Tetragonal Sr2SbNbO6 from first principles

Sr2SbNbO6 was built from Ba2BiNbO6 (I4/m; itself made from SrTiO3 by substitution) by replacing Ba by Sr, then replacing Bi by Sb.

The geometry is from PBEsol (GPAW, 800 eV cutoff) under symmetry constraints. Values from the machine-learned potential MACE-MPA-0 and revTPSS (VASP) follow a separate relaxation.

Computing times, on virtual CPUs of a shared Intel Xeon server
Method | k-points | One run
PBEsol (GPAW) | 6×6×6 | 2.5 min on 4 CPUs
revTPSS (VASP) | 6×6×6 | not given
MACE-MPA-0 | n/a | under 1 s on 1 CPU
One run is the wall time to compute the 10-atom cell from scratch, at fixed geometry with those k-points, plus any analysis of its bands, orbitals and charges, which differs between methods.

A machine-learned potential finds that this structure, once disturbed, distorts and gains at least 65 meV per atom.

The crystal is tetragonal (I4/m). Its primitive cell in extended XYZ format, in Å:
10
Lattice="-2.8907 2.8907 4.2199 2.8907 -2.8907 4.2199 2.8907 2.8907 -4.2199" pbc="T T T"
O -0.943 1.747 4.22
O 1.143 1.948 0
O 1.747 0.943 4.22
O 3.834 1.143 0
O 0 0 6.206
O 0 0 2.234
Nb 0 0 4.22
Sr 0 2.891 2.11
Sr 2.891 0 2.11
Sb 0 0 0

Sr has 8 O at 2.58 to 2.89 Å; Nb has 6 O at 1.99 Å; Sb has 6 O at 2.23 to 2.26 Å.

Property | Method and value
Band gap (eV) | PBEsol gives 1.16, revTPSS gives 0.94
Formation energy (eV/atom) | PBEsol gives −2.513, MACE-MPA-0 gives −2.556, revTPSS gives −2.400
Volume per atom (Å³) | PBEsol gives 14.10, MACE-MPA-0 gives 14.80, revTPSS gives 14.52
Harmonic-mean electron mass (m_e) | PBEsol gives 0.471, revTPSS gives 0.465
Harmonic-mean hole mass (m_e) | PBEsol gives 0.31, revTPSS gives 0.28

In PBEsol the gap is direct; the valence edge is mainly O p and Sb s; the conduction edge is mainly Nb d.

At 0 K, MACE-MPA-0 finds it unstable, with imaginary vibration at the zone centre (down to 121i cm⁻¹).